Computed properties of AgSnBi2Te4 (P2/m)

The starting structure is a calculated one from the Alexandria database (agm004820028).

Structure relaxed by r2SCAN in the program VASP. Also run on that structure: the hybrid HSE06 (VASP). Relaxed separately: PBEsol (GPAW) and the machine-learned potential PET-MAD-S 1.6.

Computing times, on virtual CPUs of a shared Intel Xeon server
Method | k-points | One run
r2SCAN (VASP) | 5×8×5 | not given
r2SCAN (GPAW) | 5×8×5 | 4 min on 8 CPUs
PBEsol (GPAW) | 5×8×5 | 2.1 min on 6 CPUs
LAK (VASP) | 5×8×5 | not given
r2SCAN-L (VASP) | 5×8×5 | not given
HSE06 (VASP) | 4×8×4 | not given
PET-MAD-S 1.6 | n/a | under 1 s on 1 CPU
One run is the wall time to compute the 8-atom cell from scratch, at fixed geometry with those k-points, plus any analysis of its bands, orbitals and charges, which differs between methods. HSE06 (VASP) takes its exact exchange from every second k-point along each axis.

HSE06 tends to make a metal's bands too wide and its moments too large, so a GGA is often nearer to measurement. The density of states is a broadened average over interpolated bands, and can be 20% or more from the value at the Fermi level itself.

data_AgSnBi2Te4
_symmetry_space_group_name_H-M 'P2/m'
_symmetry_Int_Tables_number 10
_cell_length_a 7.69
_cell_length_b 4.465
_cell_length_c 7.705
_cell_angle_alpha 90
_cell_angle_beta 109.22
_cell_angle_gamma 90
loop_
_atom_site_label
_atom_site_fract_x
_atom_site_fract_y
_atom_site_fract_z
Ag1 0 0 0
Sn1 0.5 0.5 0
Te1 0.7534 0 0.2398
Te2 0.2426 0.5 0.2397
Bi1 0 0.5 0.5
Bi2 0.5 0 0.5

Formation energy (eV/atom): r2SCAN gives −0.149, PBEsol gives −0.137, PET-MAD-S 1.6 gives −0.185
Volume per atom (Å³): r2SCAN gives 31.23, PBEsol gives 29.78, PET-MAD-S 1.6 gives 31.55
Bulk modulus (GPa): PET-MAD-S 1.6 gives 44
Density of states at E_F (states/eV per atom): r2SCAN gives 0.60, HSE06 gives 0.49, PBEsol gives 0.58

It has no band gap in r2SCAN. It has none in HSE06 either.

At 0 K, PET-MAD-S 1.6 finds no imaginary vibration in a supercell of 16 atoms.